Relaxed structures: PrCo2Si2

One point defect at a time was put into PrCo2Si2: Co vacancy; Si-on-Co antisite. The perfect cell has 25 atoms. Its lattice was held, and the atoms relaxed.

PrCo2Si2 (I4/mmm), spin-polarized, relaxed in r2SCAN (VASP):
{"group": "I4/mmm", "cell": {"a": 3.915, "c": 10.041}, "sites": [["Co", "4d", 0, 0.5, 0.25], ["Pr", "2a", 0, 0, 0], ["Si", "4e", 0, 0, 0.364]]}

A neutral Co vacancy in PrCo2Si2 (I4/mmm), 25-atom cell, spin-polarized, relaxed in PBEsol (our DFT code):
{"group": "I-4", "cell": {"a": 8.699, "c": 9.682}, "sites": [["Co", "2d", 0, 0.5, 0.75], ["Co", "8g", 0.1025, 0.1913, 0.2478], ["Co", "8g", 0.1051, 0.2005, 0.7508], ["Pr", "2a", 0, 0, 0], ["Pr", "8g", 0.1033, 0.701, 0.5013], ["Si", "4e", 0, 0, 0.3708], ["Si", "8g", 0.0916, 0.6803, 0.1492], ["Si", "8g", 0.0965, 0.6977, 0.8725]]}
